Relaxed structures: MgGeSb2

Biaxial strain was applied to MgGeSb2 in the (001) plane. Positive strain is tensile. Indices refer to the conventional cell of the ordered crystal (Pna21). The atoms and the rest of the lattice relaxed, so that the only stress is the imposed one.

MgGeSb2 (Pna21), -1% biaxial strain in the (001) plane, relaxed in PBEsol (VASP):
{"group": "Pna2_1", "cell": {"a": 7.529, "b": 8.922, "c": 7.342}, "sites": [["Ge", "4a", 0.0715, 0.1279, 0.008], ["Mg", "4a", 0.0918, 0.6223, 0.0096], ["Sb", "4a", 0.0648, 0.1175, 0.3698], ["Sb", "4a", 0.0974, 0.6318, 0.3925]]}

MgGeSb2 (Pna21), -0.5% biaxial strain in the (001) plane, relaxed in PBEsol (VASP):
{"group": "Pna2_1", "cell": {"a": 7.567, "b": 8.967, "c": 7.315}, "sites": [["Ge", "4a", 0.0717, 0.128, 0.0081], ["Mg", "4a", 0.0918, 0.6216, 0.008], ["Sb", "4a", 0.0643, 0.1173, 0.3713], ["Sb", "4a", 0.0977, 0.6326, 0.3927]]}

MgGeSb2 (Pna21), +0.5% biaxial strain in the (001) plane, relaxed in PBEsol (VASP):
{"group": "Pna2_1", "cell": {"a": 7.643, "b": 9.057, "c": 7.263}, "sites": [["Ge", "4a", 0.0723, 0.1283, 0.008], ["Mg", "4a", 0.0918, 0.6206, 0.0049], ["Sb", "4a", 0.0634, 0.1167, 0.374], ["Sb", "4a", 0.0982, 0.6339, 0.3931]]}

MgGeSb2 (Pna21), +1% biaxial strain in the (001) plane, relaxed in PBEsol (VASP):
{"group": "Pna2_1", "cell": {"a": 7.681, "b": 9.102, "c": 7.238}, "sites": [["Ge", "4a", 0.0726, 0.1285, 0.0078], ["Mg", "4a", 0.0921, 0.6202, 0.0035], ["Sb", "4a", 0.0627, 0.1164, 0.3752], ["Sb", "4a", 0.0982, 0.6344, 0.3934]]}

MgGeSb2 (Pna21), +1% biaxial strain in the (001) plane, other dimensions held, relaxed in PBEsol (VASP):
{"group": "Pna2_1", "cell": {"a": 7.681, "b": 9.102, "c": 7.289}, "sites": [["Ge", "4a", 0.0724, 0.1283, 0.0078], ["Mg", "4a", 0.0921, 0.6209, 0.0049], ["Sb", "4a", 0.0632, 0.1163, 0.3738], ["Sb", "4a", 0.0981, 0.6341, 0.3935]]}
